Monoclinic Y2Fe14Ga3C2 from first principles

The starting structure is Materials Project mp-1216379.

Method
VASP relaxed the atoms and the lattice in PBE, with PBE PAW potentials (C, Fe_pv, Ga_d, Y_sv), a 520 eV cutoff, Gaussian smearing of 0.1 eV and 4×4×4 k-points along the computed cell's own vectors. The spins are collinear and spin–orbit coupling is left out, so no moment has an orbital part. An atom's moment is the part within a sphere round it, so the atoms' moments needn't add up to the cell's. In a test, such moments on V to Ni lay typically 0.2 to 0.4 μB from measured ordered moments. In a test, a search of spin orders like the one below ended with antiparallel spins for three in four known antiferromagnets, and with parallel ones for seven in eight ferromagnets.

Computing times, on virtual CPUs of a shared server
Method | k-points | Work | Runs | Total CPU time
PBE (VASP) | 4×4×4 | 1 cell of 21 atoms, relaxed | 6 | 19 h
A total includes any relaxation, mostly from another method's geometry, and further runs for band edges, spin states, other properties or references, whose cells and meshes can differ.

The PBE formation energy is against the pure elements, each relaxed by the same method, and has no fitted corrections. In a test on known compounds, such values lay typically 0.05 eV per atom from measured enthalpies, and over 0.18 in one case of ten. It doesn't show whether the crystal is stable against other compounds.

Results
Net spin moment of the 21-atom cell: PBE gives 25.71 μB
Formation energy: PBE gives −0.150 eV/atom
Volume: PBE gives 12.75 Å³ per atom

In PBE the state given has parallel spins, and no gap or one of under 0.1 eV. Its spins started with sizes of 3 μB on Fe. The crystal was first relaxed from a start with parallel spins, and two other patterns of signs were then tried at that geometry. The first state is the one given. The nearest other had antiparallel spins that cancel, and lay 190 meV per atom of Fe above it. An order that wasn't tried may lie lower. The relaxation kept the symmetry of the atoms and their starting spins. Any distortions of under 0.02 Å were then averaged out.

Structure
The crystal is monoclinic (C2/m). Its 21-atom cell in fractional coordinates:
a, b, c = 6.477, 6.477, 6.514 Å; α, β, γ = 96.56°, 96.56°, 82.53°
C 0 0.5 0.5
C 0.5 0 0.5
Fe 0.0912 0.0912 0.9048
Fe 0.9088 0.9088 0.0952
Fe 0.655 0.655 0.8459
Fe 0.151 0.6512 0.3452
Fe 0.6512 0.151 0.3452
Fe 0.345 0.345 0.1541
Fe 0.849 0.3488 0.6548
Fe 0.3488 0.849 0.6548
Fe 0.2963 0.7037 0
Fe 0.9981 0.286 0.2854
Fe 0.714 0.0019 0.7146
Fe 0.0019 0.714 0.7146
Fe 0.286 0.9981 0.2854
Fe 0.7037 0.2963 0
Ga 0 0 0.5
Ga 0.5 0 0
Ga 0 0.5 0
Y 0.348 0.348 0.6612
Y 0.652 0.652 0.3388

Spin moments in μB, in the same order of atoms:
PBE: −0.13 −0.13 2.44 2.44 2.28 1.80 1.80 2.28 1.80 1.80 2.28 1.60 1.60 1.60 1.60 2.28 −0.11 −0.13 −0.13 −0.25 −0.25